Relaxed structures: PbSnO3

A uniaxial stress strained PbSnO3 along [001]. Positive strain is tensile. The atoms and the rest of the lattice relaxed, so that the only stress is the imposed one.

PbSnO3 (Pm-3m), -2% uniaxial strain along [001], relaxed in PBEsol (VASP):
{"group": "P4/mmm", "cell": {"a": 4.097, "c": 3.994}, "sites": [["O", "1b", 0, 0, 0.5], ["O", "2f", 0, 0.5, 0], ["Pb", "1d", 0.5, 0.5, 0.5], ["Sn", "1a", 0, 0, 0]]}

PbSnO3 (Pm-3m), -1% uniaxial strain along [001], relaxed in PBEsol (VASP):
{"group": "P4/mmm", "cell": {"a": 4.086, "c": 4.034}, "sites": [["O", "1b", 0, 0, 0.5], ["O", "2f", 0, 0.5, 0], ["Pb", "1d", 0.5, 0.5, 0.5], ["Sn", "1a", 0, 0, 0]]}

PbSnO3 (Pm-3m), +1% uniaxial strain along [001], relaxed in PBEsol (VASP):
{"group": "P4/mmm", "cell": {"a": 4.065, "c": 4.116}, "sites": [["O", "1b", 0, 0, 0.5], ["O", "2f", 0, 0.5, 0], ["Pb", "1d", 0.5, 0.5, 0.5], ["Sn", "1a", 0, 0, 0]]}

PbSnO3 (Pm-3m), +2% uniaxial strain along [001], relaxed in PBEsol (VASP):
{"group": "P4/mmm", "cell": {"a": 4.056, "c": 4.157}, "sites": [["O", "1b", 0, 0, 0.5], ["O", "2f", 0, 0.5, 0], ["Pb", "1d", 0.5, 0.5, 0.5], ["Sn", "1a", 0, 0, 0]]}

PbSnO3 (Pm-3m), +2% uniaxial strain along [001], other dimensions held, relaxed in PBEsol (VASP):
{"group": "P4/mmm", "cell": {"a": 4.075, "c": 4.157}, "sites": [["O", "1b", 0, 0, 0.5], ["O", "2f", 0, 0.5, 0], ["Pb", "1d", 0.5, 0.5, 0.5], ["Sn", "1a", 0, 0, 0]]}
